Relaxed structures: CaNi2Ga2

Films of CaNi2Ga2 with (100) faces were cut to different thicknesses. Each has the bulk's composition, and bare surfaces. Indices refer to the conventional cell of the ordered crystal (I4/mmm). The in-plane lattice was held at the bulk's, and all atoms relaxed.

CaNi2Ga2 (I4/mmm), relaxed in PBEsol:
{"group": "I4/mmm", "cell": {"a": 4.064, "c": 9.793}, "sites": [["Ca", "2a", 0, 0, 0], ["Ga", "4d", 0, 0.5, 0.25], ["Ni", "4e", 0, 0, 0.3819]]}

The (100) surface of CaNi2Ga2 (I4/mmm), 4.1 Å film, relaxed in r2SCAN:
10
Lattice="9.7783 0 0 0 4.0987 0 0 0 15.0321" pbc="T T F"
Ca 4.889 2.049 6.138
Ga 1.337 0 6.246
Ga 8.441 0 6.246
Ni 1.666 2.049 7.371
Ni 8.112 2.049 7.371
Ni 3.223 0 7.661
Ni 6.555 0 7.661
Ga 3.552 2.049 8.786
Ga 6.226 2.049 8.786
Ca 0 0 8.894

The (100) surface of CaNi2Ga2 (I4/mmm), 4.1 Å film, relaxed in PBEsol:
10
Lattice="9.7928 0 0 0 4.0642 0 0 0 15.0321" pbc="T T F"
Ga 1.331 0 6.237
Ga 8.462 0 6.237
Ca 4.896 2.032 6.161
Ni 1.668 2.032 7.385
Ni 8.125 2.032 7.385
Ni 3.228 0 7.647
Ni 6.565 0 7.647
Ga 3.566 2.032 8.795
Ga 6.227 2.032 8.795
Ca 0 0 8.871

The (100) surface of CaNi2Ga2 (I4/mmm), 6.1 Å film, relaxed in r2SCAN:
15
Lattice="9.7783 0 0 0 4.0987 0 0 0 17.0641" pbc="T T F"
Ga 2.358 0 6.504
Ga 7.42 0 6.504
Ni 1.152 2.049 6.513
Ni 8.626 2.049 6.513
Ca 4.889 2.049 6.638
Ca 0 0 8.532
Ni 3.711 0 8.532
Ni 6.067 0 8.532
Ga 2.383 2.049 8.532
Ga 7.395 2.049 8.532
Ca 4.889 2.049 10.426
Ga 2.358 0 10.56
Ga 7.42 0 10.56
Ni 1.152 2.049 10.552
Ni 8.626 2.049 10.552

The (100) surface of CaNi2Ga2 (I4/mmm), 6.1 Å film, relaxed in PBEsol:
15
Lattice="9.7928 0 0 0 4.0642 0 0 0 17.0641" pbc="T T F"
Ga 2.363 0 6.509
Ga 7.43 0 6.509
Ni 1.147 2.032 6.529
Ni 8.646 2.032 6.529
Ca 4.896 2.032 6.674
Ca 0 0 8.532
Ni 3.723 0 8.532
Ni 6.07 0 8.532
Ga 2.394 2.032 8.532
Ga 7.399 2.032 8.532
Ca 4.896 2.032 10.39
Ni 1.147 2.032 10.535
Ni 8.646 2.032 10.535
Ga 2.363 0 10.555
Ga 7.43 0 10.555

The (100) surface of CaNi2Ga2 (I4/mmm), 8.1 Å film, relaxed in r2SCAN:
20
Lattice="9.7783 0 0 0 4.0987 0 0 0 19.0962" pbc="T T F"
Ga 2.319 0 6.446
Ga 7.459 0 6.446
Ni 1.146 2.049 6.59
Ca 4.889 2.049 6.552
Ni 8.632 2.049 6.59
Ni 3.721 0 8.426
Ni 6.057 0 8.426
Ca 0 0 8.609
Ga 2.411 2.049 8.578
Ga 7.367 2.049 8.578
Ga 2.478 0 10.519
Ga 7.3 0 10.519
Ca 4.889 2.049 10.487
Ni 1.168 2.049 10.67
Ni 8.61 2.049 10.67
Ca 0 0 12.544
Ni 3.743 0 12.507
Ni 6.036 0 12.507
Ga 2.57 2.049 12.651
Ga 7.208 2.049 12.651

The (100) surface of CaNi2Ga2 (I4/mmm), 8.1 Å film, relaxed in PBEsol:
20
Lattice="9.7928 0 0 0 4.0642 0 0 0 19.0962" pbc="T T F"
Ga 2.325 0 6.458
Ga 7.468 0 6.458
Ni 1.141 2.032 6.606
Ca 4.896 2.032 6.604
Ni 8.652 2.032 6.606
Ni 3.731 0 8.434
Ni 6.062 0 8.434
Ca 0 0 8.611
Ga 2.416 2.032 8.582
Ga 7.376 2.032 8.582
Ga 2.48 0 10.514
Ga 7.313 0 10.514
Ca 4.896 2.032 10.485
Ni 1.166 2.032 10.662
Ni 8.627 2.032 10.662
Ca 0 0 12.492
Ni 3.756 0 12.49
Ni 6.037 0 12.49
Ga 2.572 2.032 12.639
Ga 7.221 2.032 12.639
